Relaxed structures: Mn2CoGe

In Mn2CoGe, one Ge atom in 8 was replaced by Mg, Cr or Pd. All runs used one cell of 32 atoms, in which the atoms and the lattice relaxed.

Mg substituting for Ge in Mn2CoGe (F-43m), 1 in 8, spin-polarized, relaxed in r2SCAN:
{"group": "F-43m", "cell": {"a": 11.913}, "sites": [["Co", "16e", 0.1252, 0.1252, 0.3748], ["Co", "16e", 0.1283, 0.1283, 0.8717], ["Ge", "4b", 0, 0, 0.5], ["Ge", "24g", 0.0017, 0.25, 0.75], ["Mg", "4a", 0, 0, 0], ["Mn", "4c", 0.25, 0.25, 0.25], ["Mn", "4d", 0.25, 0.25, 0.75], ["Mn", "16e", 0.1246, 0.1246, 0.6246], ["Mn", "16e", 0.1273, 0.1273, 0.1273], ["Mn", "24f", 0, 0, 0.2482]]}

Mg substituting for Ge in Mn2CoGe (F-43m), 1 in 8, spin-polarized, relaxed in PBEsol (doubtful):
{"group": "F-43m", "cell": {"a": 11.323}, "sites": [["Co", "16e", 0.1247, 0.1247, 0.3753], ["Co", "16e", 0.1274, 0.1274, 0.8726], ["Ge", "4b", 0, 0, 0.5], ["Ge", "24g", 0.0016, 0.25, 0.75], ["Mg", "4a", 0, 0, 0], ["Mn", "4c", 0.25, 0.25, 0.25], ["Mn", "4d", 0.25, 0.25, 0.75], ["Mn", "16e", 0.1243, 0.1243, 0.6243], ["Mn", "16e", 0.1282, 0.1282, 0.1282], ["Mn", "24f", 0, 0, 0.2484]]}

Cr substituting for Ge in Mn2CoGe (F-43m), 1 in 8, spin-polarized, relaxed in r2SCAN (doubtful):
{"group": "F-43m", "cell": {"a": 11.832}, "sites": [["Co", "16e", 0.124, 0.124, 0.376], ["Co", "16e", 0.13, 0.13, 0.87], ["Cr", "4a", 0, 0, 0], ["Ge", "4b", 0, 0, 0.5], ["Ge", "24g", 0.0025, 0.25, 0.25], ["Mn", "4c", 0.25, 0.25, 0.25], ["Mn", "4d", 0.25, 0.25, 0.75], ["Mn", "16e", 0.1218, 0.1218, 0.1218], ["Mn", "16e", 0.1266, 0.1266, 0.6266], ["Mn", "24f", 0, 0, 0.25]]}

Cr substituting for Ge in Mn2CoGe (F-43m), 1 in 8, spin-polarized, relaxed in PBEsol (doubtful):
{"group": "F-43m", "cell": {"a": 11.288}, "sites": [["Co", "16e", 0.1241, 0.1241, 0.3759], ["Co", "16e", 0.1259, 0.1259, 0.8741], ["Cr", "4a", 0, 0, 0], ["Ge", "4b", 0, 0, 0.5], ["Ge", "24g", 0.0029, 0.25, 0.25], ["Mn", "4c", 0.25, 0.25, 0.25], ["Mn", "4d", 0.25, 0.25, 0.75], ["Mn", "16e", 0.1178, 0.1178, 0.1178], ["Mn", "16e", 0.1253, 0.1253, 0.6253], ["Mn", "24f", 0, 0, 0.2494]]}

Pd substituting for Ge in Mn2CoGe (F-43m), 1 in 8, spin-polarized, relaxed in r2SCAN:
{"group": "F-43m", "cell": {"a": 11.849}, "sites": [["Co", "16e", 0.1247, 0.1247, 0.3753], ["Co", "16e", 0.1313, 0.1313, 0.8687], ["Ge", "4b", 0, 0, 0.5], ["Ge", "24g", 0.0011, 0.25, 0.25], ["Mn", "4c", 0.25, 0.25, 0.25], ["Mn", "4d", 0.25, 0.25, 0.75], ["Mn", "16e", 0.1236, 0.1236, 0.1236], ["Mn", "16e", 0.1265, 0.1265, 0.6265], ["Mn", "24f", 0, 0, 0.2495], ["Pd", "4a", 0, 0, 0]]}

Pd substituting for Ge in Mn2CoGe (F-43m), 1 in 8, spin-polarized, relaxed in PBEsol (doubtful):
{"group": "F-43m", "cell": {"a": 11.336}, "sites": [["Co", "16e", 0.1239, 0.1239, 0.3761], ["Co", "16e", 0.1294, 0.1294, 0.8706], ["Ge", "4b", 0, 0, 0.5], ["Ge", "24g", 0.0018, 0.25, 0.75], ["Mn", "4c", 0.25, 0.25, 0.25], ["Mn", "4d", 0.25, 0.25, 0.75], ["Mn", "16e", 0.1238, 0.1238, 0.6238], ["Mn", "16e", 0.1276, 0.1276, 0.1276], ["Mn", "24f", 0, 0, 0.2463], ["Pd", "4a", 0, 0, 0]]}
